Relaxed structures: TiNb4TaC6

One point defect at a time was put into TiNb4TaC6: C vacancy (next to 4 Nb and 2 Ta); C vacancy (next to 5 Nb and 1 Ta); C vacancy (next to 4 Nb and 2 Ti). The perfect cell has 36 atoms. Its lattice was held, and the atoms relaxed.

A neutral C vacancy (next to 4 Nb and 2 Ti) in TiNb4TaC6 (P1), 36-atom cell, relaxed in r2SCAN:
35
Lattice="-1.4485 3.151 6.135 -5.4171 1.5755 -6.1316 -6.8656 -4.7264 0.0035" pbc="T T T"
Ti -7.924 0.099 -5.214
C -5.812 -0.005 -4.607
Nb -10.586 -1.574 -4.105
Nb -6.181 1.526 -3.063
C -10.832 -0.005 -2.538
C -3.969 1.58 -2.536
Nb -8.672 0.081 -1.987
Nb -8.682 -3.222 -1.946
C -6.503 -3.145 -1.527
C -6.504 0 -1.533
C -6.494 3.146 -1.528
Ta -11.174 -1.568 -1.038
Ta -4.366 0.026 -1.004
C -9.052 -1.578 -0.472
C -2.187 0.009 -0.485
C -9.057 1.569 -0.476
Nb -6.888 -1.549 -0.027
Nb -6.85 4.708 0.012
Nb -6.921 1.56 0.053
C -4.659 -1.58 0.509
C -11.52 -0.001 0.519
C -4.684 1.582 0.507
Ti -9.381 -0.108 0.96
Ti -2.507 1.581 1.067
C -7.232 -3.149 1.546
C -7.265 0.004 1.534
Nb -5.025 -0.056 2.047
Nb -5.012 3.199 2.02
C -9.75 -1.562 2.531
C -2.88 -0.012 2.517
Nb -7.61 -1.525 3.048
Nb -7.472 1.575 3.072
C -5.433 1.574 3.587
Nb -3.272 1.573 4.047
Ta -5.776 -0.025 5.174
